Monoclinic TiVSn2S8 from first principles

The starting structure is that of SnS2 (P-3m1), with 1/4 of the Sn replaced by V and 1/4 of the Sn replaced by Ti in one ordered arrangement.

The geometry is from r2SCAN+D3(BJ) (our DFT code, 500 eV cutoff) under symmetry constraints. Single-point runs followed with TM (VASP). Values from rVV10 (our DFT code) follow a separate relaxation.

Computing times, on virtual CPUs of a shared AMD EPYC server
Method | k-points | One run
r2SCAN+D3(BJ) (our DFT code) | 6×5×5 | 97 s on 2 CPUs
r2SCAN+D3(BJ) (VASP) | 6×5×5 | not given
rVV10 (our DFT code) | 6×5×5 | 94 s on 1 CPU
r2SCAN (our DFT code) | 6×5×5 | 74 s on 2 CPUs
TM (VASP) | 6×5×5 | not given
HSE06+D3(BJ) (our DFT code) | 6×5×5 | 87 s on 8 CPUs
PBEsol+DMFT (w2dynamics) | 6×6×6 | not given
One run is the wall time to compute the 12-atom cell from scratch, at fixed geometry with those k-points, plus any analysis of its bands, orbitals and charges, which differs between methods. DMFT's k-points and times are for primitive cells, which can have fewer atoms, and one run covers its bands and all the iterations of its loop.

r2SCAN+D3(BJ) tends to overstate a metal's moments. The formation energy's elemental references include the S8 molecule. TM is Tao and Mo's meta-GGA, which comes from an expansion of the density matrix. The density of states is a broadened average over interpolated bands, and can be 20% or more from the value at the Fermi level itself. The spins were started parallel, and another order may lie lower.

The crystal is monoclinic (P2/m). Its primitive cell in extended XYZ format, in Å:
12
Lattice="5.7124 0 0.0343 0 7.0223 0 0.0422 0 6.2322" pbc="T T T"
S 4.338 0 4.308
S 1.421 1.724 5.282
S 4.301 3.511 4.271
S 1.421 5.298 5.282
S 4.333 1.724 0.984
S 1.454 3.511 1.995
S 4.333 5.298 0.984
S 1.416 0 1.959
Ti 0 3.511 0
V 0 0 0
Sn 0.021 1.756 3.116
Sn 0.021 5.266 3.116

Formation energy (eV/atom): r2SCAN+D3(BJ) gives −0.885, rVV10 gives −0.777
Spin moment per atom (μB): r2SCAN+D3(BJ) gives 0.09, rVV10 gives 0.06, TM gives 0.08
Volume per atom (Å³): r2SCAN+D3(BJ) gives 20.83, rVV10 gives 21.31
Bulk modulus (GPa): rVV10 gives 42
Density of states within 0.4 eV of E_F (states/eV per atom): r2SCAN+D3(BJ) gives 0.27, rVV10 gives 0.40, TM gives 0.33

It has no band gap in r2SCAN+D3(BJ), and the states at the Fermi level are mainly S p and V d. Dynamical mean-field theory (PBEsol+DMFT in w2dynamics; U = 3.7 eV and J = 0.57 eV on Ti d; U = 4.9 eV and J = 0.64 eV on V d; a static U of 3 eV on S p) describes the paramagnet at 600 K. Such results depend on U and J, and some true Mott insulators stay metals. The paramagnet is a Fermi liquid. It has a mass enhancement of 1.7 and unscreened d moments of up to 0.9 μB.

At 0 K, rVV10 finds it unstable, with imaginary vibration at the zone centre (down to 167i cm⁻¹).